Relaxed structures: YbNiSb

Biaxial strain was applied to YbNiSb in the (001) plane. Positive strain is tensile. The atoms and the rest of the lattice relaxed, so that the only stress is the imposed one.

YbNiSb (F-43m), -1.2% biaxial strain in the (001) plane, relaxed in PBEsol (VASP):
{"group": "I-4m2", "cell": {"a": 4.374, "c": 6.293}, "sites": [["Ni", "2d", 0, 0.5, 0.75], ["Sb", "2a", 0, 0, 0], ["Yb", "2b", 0, 0, 0.5]]}

YbNiSb (F-43m), +1.2% biaxial strain in the (001) plane, relaxed in PBEsol (VASP):
{"group": "I-4m2", "cell": {"a": 4.481, "c": 6.232}, "sites": [["Ni", "2c", 0, 0.5, 0.25], ["Sb", "2a", 0, 0, 0], ["Yb", "2b", 0, 0, 0.5]]}

YbNiSb (F-43m), +2.4% biaxial strain in the (001) plane, relaxed in PBEsol (VASP) (doubtful):
{"group": "I-4m2", "cell": {"a": 4.534, "c": 6.206}, "sites": [["Ni", "2d", 0, 0.5, 0.75], ["Sb", "2a", 0, 0, 0], ["Yb", "2b", 0, 0, 0.5]]}

YbNiSb (F-43m), +2.4% biaxial strain in the (001) plane, other dimensions held, relaxed in PBEsol (VASP):
{"group": "I-4m2", "cell": {"a": 4.534, "c": 6.261}, "sites": [["Ni", "2d", 0, 0.5, 0.75], ["Sb", "2a", 0, 0, 0], ["Yb", "2b", 0, 0, 0.5]]}
